Cu3AgSn2S4Se2 (P1)

Cu3AgSn2S4Se2 was built from Ag2SnS2Se (Cmc21) by replacing 75% of the Ag by Cu in an ordered pattern.

r2SCAN: meta-GGA DFT (VASP), gave the structure
HSE06: hybrid DFT (VASP), at the r2SCAN geometry
PBEsol: plane-wave DFT (VASP), relaxed for itself

Computing times, on virtual CPUs of a shared AMD EPYC server
Method | k-points | One run
r2SCAN (VASP) | 5×5×4 | not given
r2SCAN (GPAW) | 5×5×4 | 6.8 min on 8 CPUs
PBEsol (VASP) | 5×5×4 | not given
TM (VASP) | 5×5×4 | not given
PBE0 (VASP) | 3×3×2 | not given
HSE06 (VASP) | 3×3×2 | not given
One run is the wall time to compute the 12-atom cell from scratch, at fixed geometry with those k-points, plus any analysis of its bands, orbitals and charges, which differs between methods.

The formation energy's elemental references include the S8 molecule. A review of the runs doubts the band gap from PBE0 (VASP), as the step to a band edge, which was taken from another method's bands, may not hold here.

Property | Method and value
Band gap (eV) | r2SCAN gives 0.02, HSE06 gives 0.66
Formation energy (eV/atom) | r2SCAN gives −0.372, PBEsol gives −0.297
Volume per atom (Å³) | r2SCAN gives 22.06, PBEsol gives 21.51

The r2SCAN gap is so narrow that the bands may be crossed or inverted. PBE0 typically makes a semiconductor's gap 0.5 eV too wide. The hybrid PBE0 in the program VASP disagrees on the band gap, giving 1.20 eV.

At 0 K, the machine-learned potential PET-OMAD-S finds no imaginary vibration at the zone centre.

data_Cu3AgSn2S4Se2
_symmetry_space_group_name_H-M 'P1'
_symmetry_Int_Tables_number 1
_cell_length_a 6.559
_cell_length_b 6.811
_cell_length_c 6.835
_cell_angle_alpha 60.12
_cell_angle_beta 89.95
_cell_angle_gamma 89.67
loop_
_atom_site_label
_atom_site_fract_x
_atom_site_fract_y
_atom_site_fract_z
S1 0.6116 0.3525 0.667
S2 0.1571 0.6718 0.305
S3 0.6487 0.6464 0.0182
S4 0.1559 0.3534 0.0062
Se1 0.1341 0.974 0.6921
Se2 0.6349 0.9982 0.3111
Ag1 0.9955 0.3643 0.663
Cu1 0.5073 0.6463 0.3251
Cu2 0.9946 0.6385 0.0283
Cu3 0.5062 0.3573 0.986
Sn1 0.5341 0.9955 0.6877
Sn2 0.0375 0.0017 0.3103